Computed properties of ScTiFe2Re2 (Imm2)

This crystal was built from ScTiMn4 (F-43m) by replacing Mn by Fe, then replacing 50% of the Fe by Re in an ordered pattern.

How was it computed?
Our DFT code relaxed the cell in r2SCAN, with our DFT code's soft PAW datasets, plane waves to 500 eV, Gaussian smearing of 0.1 eV. That geometry also served for PBEsol+SOC (VASP). A copy was also relaxed with PBEsol (our DFT code).

Computing times, on virtual CPUs of a shared AMD EPYC server
Method | k-points | One run
r2SCAN (our DFT code) | 10×10×10 | 2.6 min on 2 CPUs
PBEsol (our DFT code) | 10×10×10 | 2.5 min on 1 CPU
PBEsol+SOC (VASP) | 10×10×10 | not given
r2SCAN+rVV10 (our DFT code) | 10×10×10 | 92 s on 2 CPUs
HSE06 (VASP) | 8×8×8 | not given
PBEsol+DMFT (w2dynamics) | 8×8×8 | not given
One run is the wall time to compute the 6-atom cell from scratch, at fixed geometry with those k-points, plus any analysis of its bands, orbitals and charges, which differs between methods. HSE06 (VASP) takes its exact exchange from every second k-point along each axis. DMFT's k-points and times are for primitive cells, which can have fewer atoms, and one run covers its bands and all the iterations of its loop.

r2SCAN tends to overstate a metal's moments. The density of states is a broadened average over interpolated bands, and can be 20% or more from the value at the Fermi level itself. Bulk ScTiFe2Re2 was computed with parallel spins. At its relaxed geometry under PBEsol, one antiparallel start ends within 15 meV per magnetic atom, so the true order is left open. That test may not hold for r2SCAN, which finds much larger moments.

Where are the atoms?
The crystal is orthorhombic (Imm2). Its primitive cell in POSCAR format:
ScTiFe2Re2
1.0
0.0267 3.5385 3.6664
3.5385 0.0267 3.6664
3.5652 3.5652 0
Sc Ti Fe Re
1 1 2 2
Direct
0.0007 0.0007 0.9993
0.7468 0.7468 0.7532
0.3769 0.8753 0.3739
0.8753 0.3769 0.3739
0.3751 0.3751 0.874
0.3751 0.3751 0.3757

What does the calculation predict?
Formation energy (eV/atom): PBEsol gives −0.232
Spin moment per atom (μB): PBEsol gives 0.44, PBEsol+SOC gives 0.53
Volume per atom (Å³): PBEsol gives 14.55
Density of states within 0.4 eV of E_F (states/eV per atom): PBEsol gives 1.06, PBEsol+SOC gives 1.02

The hybrid HSE06 in our DFT code has no result, as its electronic state failed the program's own checks. Dynamical mean-field theory (PBEsol+DMFT in w2dynamics; U = 6.6 eV and J = 0.82 eV on Fe d; U = 3.7 eV and J = 0.57 eV on Ti d) describes the paramagnet at 600 K. Such results depend on U and J. The paramagnet is a metal whose quasiparticles are damped, so its mass enhancement is rough. It has a mass enhancement of 1.9 and unscreened d moments of up to 1.0 μB.

What is known of its stability?
At 0 K, r2SCAN finds no imaginary vibration at the zone centre.